Relaxed structures: Ag

In pure Ag, one Ag atom in 36 was replaced by Fe, Ni or Sn. All runs used one cell of 36 atoms, in which the atoms and the lattice relaxed.

Ag (P63/mmc), relaxed in r2SCAN+rVV10:
{"group": "P6_3/mmc", "cell": {"a": 2.88, "c": 4.732}, "sites": [["Ag", "2c", "1/3", "2/3", 0.25]]}

Fe substituting for Ag in Ag (P63/mmc), 1 in 36, spin-polarized, relaxed in r2SCAN:
{"group": "P-6m2", "cell": {"a": 8.682, "c": 9.519}, "sites": [["Ag", "1b", 0, 0, 0.5], ["Ag", "1c", "1/3", "2/3", 0], ["Ag", "1d", "1/3", "2/3", 0.5], ["Ag", "1e", "2/3", "1/3", 0], ["Ag", "1f", "2/3", "1/3", 0.5], ["Ag", "6l", 0.3298, 0.0003, 0], ["Ag", "6m", 0.0005, 0.3334, 0.5], ["Ag", "6n", 0.1101, 0.2202, 0.2475], ["Ag", "6n", 0.1111, 0.5556, 0.2493], ["Ag", "6n", 0.4447, 0.2223, 0.2502], ["Fe", "1a", 0, 0, 0]]}

Fe substituting for Ag in Ag (P63/mmc), 1 in 36, spin-polarized, relaxed in PBEsol:
{"group": "P-6m2", "cell": {"a": 8.576, "c": 9.389}, "sites": [["Ag", "1b", 0, 0, 0.5], ["Ag", "1c", "1/3", "2/3", 0], ["Ag", "1d", "1/3", "2/3", 0.5], ["Ag", "1e", "2/3", "1/3", 0], ["Ag", "1f", "2/3", "1/3", 0.5], ["Ag", "6l", 0.3298, 0.0004, 0], ["Ag", "6m", 0.0007, 0.3335, 0.5], ["Ag", "6n", 0.1098, 0.2196, 0.2469], ["Ag", "6n", 0.1112, 0.5556, 0.2492], ["Ag", "6n", 0.4448, 0.2224, 0.2503], ["Fe", "1a", 0, 0, 0]]}

Fe substituting for Ag in Ag (P63/mmc), 1 in 36, spin-polarized, relaxed in r2SCAN+rVV10:
{"group": "P-6m2", "cell": {"a": 8.623, "c": 9.453}, "sites": [["Ag", "1b", 0, 0, 0.5], ["Ag", "1c", "1/3", "2/3", 0], ["Ag", "1d", "1/3", "2/3", 0.5], ["Ag", "1e", "2/3", "1/3", 0], ["Ag", "1f", "2/3", "1/3", 0.5], ["Ag", "6l", 0.33, 0.0003, 0], ["Ag", "6m", 0.0005, 0.3335, 0.5], ["Ag", "6n", 0.1101, 0.2202, 0.2476], ["Ag", "6n", 0.1111, 0.5556, 0.2493], ["Ag", "6n", 0.4447, 0.2223, 0.2502], ["Fe", "1a", 0, 0, 0]]}

Ni substituting for Ag in Ag (P63/mmc), 1 in 36, relaxed in r2SCAN:
{"group": "P-6m2", "cell": {"a": 8.678, "c": 9.472}, "sites": [["Ag", "1b", 0, 0, 0.5], ["Ag", "1c", "1/3", "2/3", 0], ["Ag", "1d", "1/3", "2/3", 0.5], ["Ag", "1e", "2/3", "1/3", 0], ["Ag", "1f", "2/3", "1/3", 0.5], ["Ag", "6l", 0.3282, 0.0007, 0], ["Ag", "6m", 0.001, 0.333, 0.5], ["Ag", "6n", 0.1091, 0.2182, 0.2451], ["Ag", "6n", 0.111, 0.5555, 0.2492], ["Ag", "6n", 0.445, 0.2225, 0.2506], ["Ni", "1a", 0, 0, 0]]}

Ni substituting for Ag in Ag (P63/mmc), 1 in 36, relaxed in PBEsol:
{"group": "P-6m2", "cell": {"a": 8.577, "c": 9.347}, "sites": [["Ag", "1b", 0, 0, 0.5], ["Ag", "1c", "1/3", "2/3", 0], ["Ag", "1d", "1/3", "2/3", 0.5], ["Ag", "1e", "2/3", "1/3", 0], ["Ag", "1f", "2/3", "1/3", 0.5], ["Ag", "6l", 0.3287, 0.0005, 0], ["Ag", "6m", 0.0009, 0.333, 0.5], ["Ag", "6n", 0.1092, 0.2185, 0.2457], ["Ag", "6n", 0.111, 0.5555, 0.2492], ["Ag", "6n", 0.4448, 0.2224, 0.2505], ["Ni", "1a", 0, 0, 0]]}

Ni substituting for Ag in Ag (P63/mmc), 1 in 36, relaxed in r2SCAN+rVV10:
{"group": "P-6m2", "cell": {"a": 8.621, "c": 9.403}, "sites": [["Ag", "1b", 0, 0, 0.5], ["Ag", "1c", "1/3", "2/3", 0], ["Ag", "1d", "1/3", "2/3", 0.5], ["Ag", "1e", "2/3", "1/3", 0], ["Ag", "1f", "2/3", "1/3", 0.5], ["Ag", "6l", 0.3285, 0.0006, 0], ["Ag", "6m", 0.001, 0.333, 0.5], ["Ag", "6n", 0.1091, 0.2183, 0.2454], ["Ag", "6n", 0.111, 0.5555, 0.2492], ["Ag", "6n", 0.4449, 0.2224, 0.2505], ["Ni", "1a", 0, 0, 0]]}

Sn substituting for Ag in Ag (P63/mmc), 1 in 36, relaxed in r2SCAN:
{"group": "P-6m2", "cell": {"a": 8.736, "c": 9.514}, "sites": [["Ag", "1b", 0, 0, 0.5], ["Ag", "1c", "1/3", "2/3", 0], ["Ag", "1d", "1/3", "2/3", 0.5], ["Ag", "1e", "2/3", "1/3", 0], ["Ag", "1f", "2/3", "1/3", 0.5], ["Ag", "6l", 0.0004, 0.3371, 0], ["Ag", "6m", 0.3335, 0.0002, 0.5], ["Ag", "6n", 0.1111, 0.5556, 0.251], ["Ag", "6n", 0.1124, 0.2247, 0.253], ["Ag", "6n", 0.4452, 0.2226, 0.2509], ["Sn", "1a", 0, 0, 0]]}

Sn substituting for Ag in Ag (P63/mmc), 1 in 36, relaxed in PBEsol:
{"group": "P-6m2", "cell": {"a": 8.62, "c": 9.415}, "sites": [["Ag", "1b", 0, 0, 0.5], ["Ag", "1c", "1/3", "2/3", 0], ["Ag", "1d", "1/3", "2/3", 0.5], ["Ag", "1e", "2/3", "1/3", 0], ["Ag", "1f", "2/3", "1/3", 0.5], ["Ag", "6l", 0.0003, 0.3365, 0], ["Ag", "6m", 0.3338, 0.0003, 0.5], ["Ag", "6n", 0.1112, 0.5556, 0.2507], ["Ag", "6n", 0.1122, 0.2245, 0.2528], ["Ag", "6n", 0.4451, 0.2225, 0.2504], ["Sn", "1a", 0, 0, 0]]}

Sn substituting for Ag in Ag (P63/mmc), 1 in 36, relaxed in r2SCAN+rVV10:
{"group": "P-6m2", "cell": {"a": 8.673, "c": 9.454}, "sites": [["Ag", "1b", 0, 0, 0.5], ["Ag", "1c", "1/3", "2/3", 0], ["Ag", "1d", "1/3", "2/3", 0.5], ["Ag", "1e", "2/3", "1/3", 0], ["Ag", "1f", "2/3", "1/3", 0.5], ["Ag", "6l", 0.0004, 0.3369, 0], ["Ag", "6m", 0.3335, 0.0002, 0.5], ["Ag", "6n", 0.1111, 0.5556, 0.2509], ["Ag", "6n", 0.1123, 0.2246, 0.2529], ["Ag", "6n", 0.4452, 0.2226, 0.2507], ["Sn", "1a", 0, 0, 0]]}
